Crystal record: Ca6Mn3FeO12 (R32)

The starting structure is that of Ca6FeCo3O12 (C2), with Co replaced by Mn.

Method
VASP relaxed the atoms and the lattice in PBE+U, with PBE PAW potentials (O, Ca_pv, Mn_pv, Fe_pv), a 520 eV cutoff, Gaussian smearing of 0.05 eV, U = 3.9 eV on Mn d, U = 5.3 eV on Fe d and 4×4×4 k-points along the computed cell's own vectors. r2SCAN was run once at that geometry, with no U, from the same starting spins. The spins are collinear and spin–orbit coupling is left out, so no moment has an orbital part. An atom's moment is the part within a sphere round it, so the atoms' moments needn't add up to the cell's. In a test, such moments on V to Ni lay typically 0.2 to 0.4 μB from measured ordered moments. In a test, a search of spin orders like the one below ended with antiparallel spins for three in four known antiferromagnets, and with parallel ones for seven in eight ferromagnets.

Computing times, on virtual CPUs of a shared Intel Xeon server
Method | k-points | Work | Runs | Total CPU time
PBE+U (VASP) | 4×4×4 | 1 cell of 22 atoms, relaxed | 6 | 2 h
r2SCAN (VASP) | 4×4×4 | 1 cell of 22 atoms, fixed geometry | 1 | 39 min
A total includes any relaxation, mostly from another method's geometry, and further runs for band edges, spin states, other properties or references, whose cells and meshes can differ.

The PBE+U formation energy is against the pure elements, each relaxed by the same method but with no U on Mn or Fe. It includes the fitted corrections of Wang et al. (2021) that the Materials Project uses: −0.687 eV for each O, −1.668 eV for each Mn and −2.256 eV for each Fe. In a test on known compounds, such values lay typically 0.05 eV per atom from measured enthalpies, and over 0.18 in one case of ten. It doesn't show whether the crystal is stable against other compounds.

Structure
The crystal is trigonal, R32 (No. 155, hexagonal axes), with a = 9.243 Å, c = 10.751 Å. These and the sites are of the conventional cell, and the computed one has 22 atoms.

Element | Site | Position | Spin moment in PBE+U (μB) | Spin moment in r2SCAN (μB)
O | 18f | 0.0263, 0.1807, 0.1454 | −0.05 | −0.03
O | 18f | 0.1813, 0.1541, 0.3584 | 0.01 | 0.07
Ca | 9d | 0, 0.3606, 0 | −0.01 | −0.01
Ca | 9e | 0, 0.6392, 1/2 | 0.00 | 0.00
Mn | 6c | 0, 0, 0.2524 | 3.02 | 2.70
Mn | 3a | 0, 0, 0 | −4.53 | −4.40
Fe | 3b | 0, 0, 1/2 | 3.76 | 3.72

Results
Property | Method and value
Net spin moment of the 22-atom cell | PBE+U gives 5.00 μB, r2SCAN gives 5.00 μB
Formation energy | PBE+U gives −2.705 eV/atom
Volume | PBE+U gives 12.05 Å³ per atom

In PBE+U the state given has antiparallel spins that don't cancel, and a gap at the computed k-points. Its spins started with sizes of 5 μB on Mn and 5 μB on Fe. The crystal was first relaxed from a start with parallel spins, and two other patterns of signs were then tried at that geometry. The lower lay 29 meV per atom of Fe or Mn below the first state, so it was relaxed in its turn and is the one given. The first had parallel spins, with a net moment of 15.00 μB for this cell. An order that wasn't tried may lie lower. The relaxation kept the symmetry of the atoms and their starting spins. Any distortions of under 0.02 Å were then averaged out. The crystal started in the space group C2 and ended in R32. That change may belong to this one state at 0 K, and need not be seen in a sample.